Relaxed structures: Sr2PtNi3Ge4

One point defect at a time was put into Sr2PtNi3Ge4: Ge vacancy (site 1 of 3); Ge vacancy (site 2 of 3); Sr interstitial. The perfect cell has 30 atoms. Its lattice was held, and the atoms relaxed.

Sr2PtNi3Ge4 (P-4m2), relaxed in r2SCAN:
{"group": "P-4m2", "cell": {"a": 4.209, "c": 10.025}, "sites": [["Ge", "1c", 0.5, 0.5, 0.5], ["Ge", "1d", 0, 0, 0.5], ["Ge", "2g", 0, 0.5, 0.1332], ["Ni", "1a", 0, 0, 0], ["Ni", "2g", 0, 0.5, 0.3798], ["Pt", "1b", 0.5, 0.5, 0], ["Sr", "2g", 0, 0.5, 0.7442]]}

Sr2PtNi3Ge4 (P-4m2), relaxed in PBEsol:
{"group": "P-4m2", "cell": {"a": 4.17, "c": 9.973}, "sites": [["Ge", "1c", 0.5, 0.5, 0.5], ["Ge", "1d", 0, 0, 0.5], ["Ge", "2g", 0, 0.5, 0.1349], ["Ni", "1a", 0, 0, 0], ["Ni", "2g", 0, 0.5, 0.3782], ["Pt", "1b", 0.5, 0.5, 0], ["Sr", "2g", 0, 0.5, 0.744]]}

A neutral Ge vacancy (site 1 of 3) in Sr2PtNi3Ge4 (P-4m2), 30-atom cell, relaxed in r2SCAN:
{"group": "C222", "cell": {"a": 5.952, "b": 17.857, "c": 10.025}, "sites": [["Ge", "2d", 0, 0, 0.5], ["Ge", "4h", 0, 0.1751, 0.5], ["Ge", "4h", 0, 0.3326, 0.5], ["Ge", "4k", 0.25, 0.25, 0.1242], ["Ge", "8l", 0.2489, 0.0804, 0.8613], ["Ni", "2a", 0, 0, 0], ["Ni", "4g", 0, 0.3387, 0], ["Ni", "4k", 0.25, 0.25, 0.3703], ["Ni", "8l", 0.2362, 0.0891, 0.6165], ["Pt", "2b", 0, 0.5, 0], ["Pt", "4g", 0, 0.1616, 0], ["Sr", "4k", 0.25, 0.25, 0.7528], ["Sr", "8l", 0.245, 0.4176, 0.2641]]}

A neutral Ge vacancy (site 1 of 3) in Sr2PtNi3Ge4 (P-4m2), 30-atom cell, relaxed in PBEsol:
{"group": "C222", "cell": {"a": 5.898, "b": 17.693, "c": 9.973}, "sites": [["Ge", "2d", 0, 0, 0.5], ["Ge", "4h", 0, 0.1736, 0.5], ["Ge", "4h", 0, 0.333, 0.5], ["Ge", "4k", 0.25, 0.25, 0.1268], ["Ge", "8l", 0.2491, 0.0807, 0.8603], ["Ni", "2a", 0, 0, 0], ["Ni", "4g", 0, 0.338, 0], ["Ni", "4k", 0.25, 0.25, 0.3704], ["Ni", "8l", 0.2398, 0.0877, 0.6175], ["Pt", "2b", 0, 0.5, 0], ["Pt", "4g", 0, 0.1621, 0], ["Sr", "4k", 0.25, 0.25, 0.7513], ["Sr", "8l", 0.2455, 0.4177, 0.2638]]}

A neutral Ge vacancy (site 2 of 3) in Sr2PtNi3Ge4 (P-4m2), 30-atom cell, relaxed in r2SCAN:
{"group": "C222", "cell": {"a": 5.952, "b": 17.857, "c": 10.025}, "sites": [["Ge", "2c", 0, 0.5, 0.5], ["Ge", "4h", 0, 0.1676, 0.5], ["Ge", "4h", 0, 0.3242, 0.5], ["Ge", "4k", 0.25, 0.25, 0.1234], ["Ge", "8l", 0.2475, 0.4195, 0.8609], ["Ni", "2a", 0, 0, 0], ["Ni", "4g", 0, 0.3389, 0], ["Ni", "4k", 0.25, 0.25, 0.3692], ["Ni", "8l", 0.2351, 0.4105, 0.6156], ["Pt", "2b", 0, 0.5, 0], ["Pt", "4g", 0, 0.1609, 0], ["Sr", "4k", 0.25, 0.25, 0.7535], ["Sr", "8l", 0.2446, 0.0823, 0.2642]]}

A neutral Ge vacancy (site 2 of 3) in Sr2PtNi3Ge4 (P-4m2), 30-atom cell, relaxed in PBEsol:
{"group": "C222", "cell": {"a": 5.898, "b": 17.693, "c": 9.973}, "sites": [["Ge", "2c", 0, 0.5, 0.5], ["Ge", "4h", 0, 0.1672, 0.5], ["Ge", "4h", 0, 0.3259, 0.5], ["Ge", "4k", 0.25, 0.25, 0.1261], ["Ge", "8l", 0.2481, 0.4193, 0.8598], ["Ni", "2a", 0, 0, 0], ["Ni", "4g", 0, 0.3381, 0], ["Ni", "4k", 0.25, 0.25, 0.3696], ["Ni", "8l", 0.2393, 0.4121, 0.6167], ["Pt", "2b", 0, 0.5, 0], ["Pt", "4g", 0, 0.1615, 0], ["Sr", "4k", 0.25, 0.25, 0.7518], ["Sr", "8l", 0.2454, 0.0823, 0.2638]]}

A neutral Sr interstitial in Sr2PtNi3Ge4 (P-4m2), 30-atom cell, relaxed in r2SCAN:
31
Lattice="4.209 4.209 0 -8.4179 4.209 0 0 0 10.0253" pbc="T T T"
Pt 1.988 2.038 0.007
Pt -2.333 2.181 0.041
Ni -4.318 4.131 0.04
Pt -1.972 6.186 0.072
Ge 2.983 4.236 0.321
Ge -2.261 4.181 1.43
Ge -6.233 4.235 1.506
Sr 0.829 4.011 2.006
Sr -4.258 6.343 2.577
Sr -0.345 1.556 2.771
Sr -4.396 2.352 2.775
Ni -2.138 4.205 3.78
Ni -6.363 4.168 3.891
Ni 2.061 4.198 4.434
Ge -2.229 2.212 5.111
Ge -0.2 4.1 5.077
Ge -4.211 4.254 5.062
Ge -6.415 6.182 5.071
Ge -2.227 6.241 5.066
Ge -4.147 8.279 5.204
Ni -0.12 6.27 6.205
Ni -0.122 2.001 6.272
Ni -4.265 6.236 6.334
Sr -6.243 4.149 7.408
Sr 1.986 4.1 7.447
Sr -2.203 4.159 7.52
Ge -0.057 6.244 8.606
Ge -0.108 1.913 8.687
Ge -4.2 6.227 8.762
Ni -7.604 4.009 9.729
Ni -0.33 4.092 9.709

A neutral Sr interstitial in Sr2PtNi3Ge4 (P-4m2), 30-atom cell, relaxed in PBEsol:
31
Lattice="4.1703 4.1703 0 -8.3406 4.1703 0 0 0 9.9726" pbc="T T T"
Pt 1.958 2.027 0.012
Pt -2.316 2.167 0.039
Ni -4.293 4.092 0.037
Pt -1.936 6.115 0.078
Ge 2.969 4.204 0.346
Ge -2.258 4.14 1.44
Ge -6.183 4.192 1.513
Sr 0.803 3.996 1.982
Sr -4.231 6.291 2.568
Sr -0.331 1.562 2.769
Sr -4.358 2.329 2.775
Ni -2.118 4.166 3.763
Ni -6.31 4.127 3.867
Ni 2.044 4.154 4.354
Ge -4.181 4.212 5.04
Ge -2.211 6.184 5.044
Ge -2.209 2.178 5.088
Ge -0.183 4.068 5.054
Ge -6.351 6.131 5.055
Ge -4.122 8.204 5.182
Ni -0.121 1.986 6.246
Ni -0.12 6.212 6.178
Ni -4.232 6.178 6.322
Sr -6.191 4.111 7.359
Sr 1.973 4.059 7.412
Sr -2.174 4.12 7.474
Ge -0.054 6.199 8.532
Ge -0.117 1.886 8.623
Ge -4.163 6.151 8.716
Ni -0.276 4.048 9.641
Ni -7.517 3.962 9.658
